Computed properties of HfTi2VSe8 (P2)

HfTi2VSe8 was modelled from HfTi2VO8 (P2; itself made from TiO2 by substitution) by replacing O by Se.

PBE: plane-wave DFT (VASP), gave the structure
rSCAN: meta-GGA DFT (VASP), at the PBE geometry

Computing times, on virtual CPUs of a shared server
Method | k-points | One run
PBE (VASP) | 5×5×5 | 3.7 min on 12 CPUs
rSCAN (VASP) | 5×5×5 | 8.5 min on 16 CPUs
One run is the wall time to compute the 12-atom cell from scratch, at fixed geometry with those k-points, plus any analysis of its bands, orbitals and charges, which differs between methods.

The density of states is a broadened average over interpolated bands, and can be 20% or more from the value at the Fermi level itself. The spins were started parallel, and another order may lie lower.

data_HfTi2VSe8
_symmetry_space_group_name_H-M 'P2'
_symmetry_Int_Tables_number 3
_cell_length_a 6.571
_cell_length_b 7.375
_cell_length_c 6.625
_cell_angle_alpha 90
_cell_angle_beta 112.99
_cell_angle_gamma 90
loop_
_atom_site_label
_atom_site_fract_x
_atom_site_fract_y
_atom_site_fract_z
Se1 0.2806 0.2509 0.2292
Se2 0.2228 0.0056 0.7613
Se3 0.2157 0.7612 0.2632
Se4 0.7271 0.5015 0.2492
Ti1 0 0.0322 0
Ti2 0 0.7035 0.5
V1 0.5 0.1985 0
Hf1 0.5 0.5274 0.5

Property | Method and value
Formation energy (eV/atom) | PBE gives −0.849
Spin moment per atom (μB) | PBE gives 0.09, rSCAN gives 0.09
Volume per atom (Å³) | PBE gives 24.63
Density of states within 0.4 eV of E_F (states/eV per atom) | PBE gives 0.42, rSCAN gives 0.36

It has no band gap in PBE, and the states at the Fermi level are mainly V d and Se p.